Computed properties of AgCuMgSnTe4 (I-4)

AgCuMgSnTe4 was modelled from AgCuZnSnTe4 (I-4) by replacing Zn by Mg.

The geometry is from r2SCAN (our DFT code, 500 eV cutoff) under symmetry constraints. Single-point runs followed with the hybrid HSE06 (VASP). Values from PBEsol (our DFT code) and the machine-learned potential MACE-MPA-0 follow a separate relaxation.

Computing times, on virtual CPUs of a shared AMD EPYC server
Method | k-points | One run
r2SCAN (our DFT code) | 8×8×8 | 4.6 min on 1 CPU
PBEsol (our DFT code) | 8×8×8 | 3.6 min on 1 CPU
r2SCAN (our DFT code, second run) | 8×8×8 | 2.6 min on 1 CPU
HSE06 (VASP) | 4×4×4 | not given
MACE-MPA-0 | n/a | under 1 s on 1 CPU
One run is the wall time to compute the 8-atom cell from scratch, at fixed geometry with those k-points, plus any analysis of its bands, orbitals and charges, which differs between methods.

Spin-orbit coupling is left out of the properties listed below, though the crystal holds Te.

The crystal is tetragonal (I-4). Its primitive cell in fractional coordinates:
a, b, c = 7.716, 7.716, 7.716 Å; α, β, γ = 131.27°, 131.27°, 71.38°
Cu 0.5 0.5 0
Mg 0.25 0.75 0.5
Ag 0 0 0
Sn 0.75 0.25 0.5
Te 0.1465 0.6189 0.9973
Te 0.3811 0.3784 0.5276
Te 0.6216 0.1492 0.0027
Te 0.8508 0.8535 0.4724

Mg has 4 Te at 2.82 Å; Cu has 4 Te at 2.58 Å; Ag has 4 Te at 2.78 Å.

Property | Method and value
Band gap (eV) | r2SCAN gives 0.35, HSE06 gives 0.83, PBEsol gives 0.03
Formation energy (eV/atom) | r2SCAN gives −0.384, PBEsol gives −0.262, MACE-MPA-0 gives −0.345
Volume per atom (Å³) | r2SCAN gives 31.74, PBEsol gives 30.93, MACE-MPA-0 gives 32.63
Bulk modulus (GPa) | MACE-MPA-0 gives 38
Harmonic-mean electron mass (m_e) | r2SCAN gives 0.072
Harmonic-mean hole mass (m_e) | r2SCAN gives 0.18
Highest TO phonon at Γ (cm⁻¹) | r2SCAN gives 254, PBEsol gives 253, MACE-MPA-0 gives 225

In r2SCAN the gap is direct; the valence edge is mainly Te p and Cu d.

At 0 K, r2SCAN finds no imaginary vibration at the zone centre.